Nb4VN5 (I4/mmm)

The starting structure is that of NbN (Fm-3m), with 1/5 of the Nb replaced by V in one ordered arrangement.

PBE: plane-wave DFT, gave the structure
HSE06: hybrid DFT, at the PBE geometry
MACE-MPA-0: machine-learned potential, relaxed for itself
r2SCAN: meta-GGA DFT, relaxed for itself

Computing times, on virtual CPUs of a shared Intel Xeon (Granite Rapids) server
Method | k-points | One run
PBE | 11×11×11 | 3.2 min on 2 CPUs
r2SCAN | 11×11×11 | 1.7 min on 4 CPUs
HSE06 | 6×6×6 | 96 s on 12 CPUs
MACE-MPA-0 | n/a | under 1 s on 1 CPU
One run is the wall time to compute the 10-atom cell from scratch, at fixed geometry with those k-points, plus any analysis of its bands, orbitals and charges, which differs between methods.

A machine-learned potential finds that this structure, once disturbed, distorts and gains at least 30 meV per atom. The density of states is a broadened average over interpolated bands, and can be 20% or more from the value at the Fermi level itself. Bulk Nb4VN5 was computed with parallel spins. At its relaxed geometry under PBE, the lower of two antiparallel starts ends within 15 meV per magnetic atom, so the true order is left open.

Property | PBE | HSE06 | MACE-MPA-0 | r2SCAN
Formation energy (eV/atom) | −0.956 | n/a | −0.938 | −1.153
Spin moment per atom (μB) | 0.13 | 0.19 | n/a | 0.17
Volume per atom (Å³) | 10.49 | n/a | 10.61 | 10.46
Bulk modulus (GPa) | n/a | n/a | 269 | n/a
Density of states at E_F (states/eV per atom) | 0.55 | n/a | n/a | 0.47

It has no band gap in PBE, and the states at the Fermi level are mainly Nb d and V d.

At 0 K, MACE-MPA-0 finds it unstable, with imaginary vibration at the zone centre (down to 77i cm⁻¹).

data_Nb4VN5
_symmetry_space_group_name_H-M 'I4/mmm'
_symmetry_Int_Tables_number 139
_cell_length_a 3.078
_cell_length_b 3.078
_cell_length_c 22.132
_cell_angle_alpha 90
_cell_angle_beta 90
_cell_angle_gamma 90
loop_
_atom_site_label
_atom_site_fract_x
_atom_site_fract_y
_atom_site_fract_z
N1 0 0 0.4074
N2 0 0 0
N3 0 0 0.2047
V1 0 0 0.5
Nb1 0 0 0.1001
Nb2 0 0 0.3076